Relaxed structures: LiWRu2

In LiWRu2, every W atom was replaced by Cr or Ta. Each began in the structure of LiWRu2, and the atoms and the lattice relaxed within its symmetry.

LiWRu2 (Fm-3m), relaxed in PBE (VASP):
{"group": "Fm-3m", "cell": {"a": 6.039}, "sites": [["Li", "4b", 0, 0, 0.5], ["Ru", "8c", 0.25, 0.25, 0.25], ["W", "4a", 0, 0, 0]]}

LiWRu2 (Fm-3m), relaxed in PBEsol (GPAW):
{"group": "Fm-3m", "cell": {"a": 5.98}, "sites": [["Li", "4b", 0, 0, 0.5], ["Ru", "8c", 0.25, 0.25, 0.25], ["W", "4a", 0, 0, 0]]}

LiCrRu2 (Fm-3m), relaxed in PBEsol (GPAW):
{"group": "Fm-3m", "cell": {"a": 5.768}, "sites": [["Cr", "4a", 0, 0, 0], ["Li", "4b", 0, 0, 0.5], ["Ru", "8c", 0.25, 0.25, 0.25]]}

LiCrRu2 (Fm-3m), relaxed in r2SCAN (GPAW):
{"group": "Fm-3m", "cell": {"a": 5.804}, "sites": [["Cr", "4a", 0, 0, 0], ["Li", "4b", 0, 0, 0.5], ["Ru", "8c", 0.25, 0.25, 0.25]]}

LiTaRu2 (Fm-3m), relaxed in PBE (VASP):
{"group": "Fm-3m", "cell": {"a": 6.112}, "sites": [["Li", "4b", 0, 0, 0.5], ["Ru", "8c", 0.25, 0.25, 0.25], ["Ta", "4a", 0, 0, 0]]}

LiTaRu2 (Fm-3m), relaxed in PBEsol (GPAW):
{"group": "Fm-3m", "cell": {"a": 6.05}, "sites": [["Li", "4b", 0, 0, 0.5], ["Ru", "8c", 0.25, 0.25, 0.25], ["Ta", "4a", 0, 0, 0]]}

LiTaRu2 (Fm-3m), relaxed in r2SCAN (GPAW):
{"group": "Fm-3m", "cell": {"a": 6.089}, "sites": [["Li", "4b", 0, 0, 0.5], ["Ru", "8c", 0.25, 0.25, 0.25], ["Ta", "4a", 0, 0, 0]]}

LiTaRu2 (Fm-3m), held on the lattice of LiWRu2, relaxed in PBE (VASP):
{"group": "Fm-3m", "cell": {"a": 6.039}, "sites": [["Li", "4b", 0, 0, 0.5], ["Ru", "8c", 0.25, 0.25, 0.25], ["Ta", "4a", 0, 0, 0]]}

LiTaRu2 (Fm-3m), held on the lattice of LiWRu2, relaxed in PBEsol (GPAW):
{"group": "Fm-3m", "cell": {"a": 5.98}, "sites": [["Li", "4b", 0, 0, 0.5], ["Ru", "8c", 0.25, 0.25, 0.25], ["Ta", "4a", 0, 0, 0]]}

LiTaRu2 (Fm-3m), held on the lattice of LiWRu2, relaxed in r2SCAN (GPAW):
{"group": "Fm-3m", "cell": {"a": 6.015}, "sites": [["Li", "4b", 0, 0, 0.5], ["Ru", "8c", 0.25, 0.25, 0.25], ["Ta", "4a", 0, 0, 0]]}
